Relaxed structures: In2PAs

In In2PAs, one In atom in 14 (next to 1 As and 3 P) was replaced by Fe, Cd or Pb. All runs used one cell of 28 atoms, in which the atoms and the lattice relaxed.

Fe substituting for In (next to 1 As and 3 P) in In2PAs (R3m), 1 in 14, spin-polarized, relaxed in PBEsol (VASP):
{"group": "R3", "cell": {"a": 11.09, "c": 20.573}, "sites": [["As", "3a", 0, 0, 0.9424], ["As", "9b", 0.047, 0.2397, 0.5945], ["As", "9b", 0.1427, 0.7146, 0.9294], ["Fe", "3a", 0, 0, 0.0584], ["In", "3a", 0, 0, 0.5508], ["In", "9b", 0.0472, 0.2356, 0.2147], ["In", "9b", 0.05, 0.2434, 0.7223], ["In", "9b", 0.1424, 0.7187, 0.0572], ["In", "9b", 0.1473, 0.7123, 0.5524], ["P", "3a", 0, 0, 0.4278], ["P", "9b", 0.0433, 0.2178, 0.091], ["P", "9b", 0.1451, 0.7155, 0.4287]]}

Cd substituting for In (next to 1 As and 3 P) in In2PAs (R3m), 1 in 14, relaxed in PBEsol (VASP):
{"group": "R3", "cell": {"a": 11.157, "c": 20.766}, "sites": [["As", "3a", 0, 0, 0.0689], ["As", "9b", 0.0476, 0.81, 0.7376], ["As", "9b", 0.1439, 0.4277, 0.0702], ["Cd", "3a", 0, 0, 0.9419], ["In", "3a", 0, 0, 0.4494], ["In", "9b", 0.0459, 0.8112, 0.1166], ["In", "9b", 0.0501, 0.8109, 0.6102], ["In", "9b", 0.1401, 0.4277, 0.943], ["In", "9b", 0.1414, 0.4266, 0.4505], ["P", "3a", 0, 0, 0.5719], ["P", "9b", 0.0458, 0.8076, 0.2391], ["P", "9b", 0.1428, 0.4285, 0.572]]}

Pb substituting for In (next to 1 As and 3 P) in In2PAs (R3m), 1 in 14, spin-polarized, relaxed in PBEsol (VASP) (doubtful):
{"group": "R3", "cell": {"a": 11.258, "c": 20.86}, "sites": [["As", "3a", 0, 0, 0.9233], ["As", "9b", 0.0482, 0.2376, 0.5963], ["As", "9b", 0.1433, 0.7147, 0.9287], ["In", "3a", 0, 0, 0.5512], ["In", "9b", 0.0459, 0.2353, 0.7229], ["In", "9b", 0.0483, 0.2396, 0.219], ["In", "9b", 0.1406, 0.7152, 0.5501], ["In", "9b", 0.1431, 0.7116, 0.0555], ["P", "3a", 0, 0, 0.4285], ["P", "9b", 0.0505, 0.2492, 0.0968], ["P", "9b", 0.1416, 0.7131, 0.4278], ["Pb", "3a", 0, 0, 0.0556]]}
